Relaxed structures: WRuO4

Films of WRuO4 with (010) faces were cut to different thicknesses. Each has the bulk's composition, and bare surfaces. Indices refer to the conventional cell of the ordered crystal (Cmmm). On the tetragonal axes of the simpler crystal in which Ru and W aren't told apart, (010) is of the type {110}. The in-plane lattice was held at the bulk's, and all atoms relaxed.

The (010) surface of WRuO4 (Cmmm), 10.2 Å film, relaxed in PBEsol:
18
Lattice="2.774 0 0 0 6.764 0 0 0 22.6808" pbc="T T F"
O 1.387 3.382 6.578
O 0 1.45 7.914
W 0 3.382 7.906
O 0 5.314 7.914
Ru 1.387 0 7.991
O 1.387 3.382 9.339
O 1.387 0 9.923
W 0 0 11.34
O 0 1.919 11.34
Ru 1.387 3.382 11.34
O 0 4.845 11.34
O 1.387 0 12.757
O 1.387 3.382 13.341
Ru 1.387 0 14.69
O 0 1.45 14.767
W 0 3.382 14.775
O 0 5.314 14.767
O 1.387 3.382 16.102
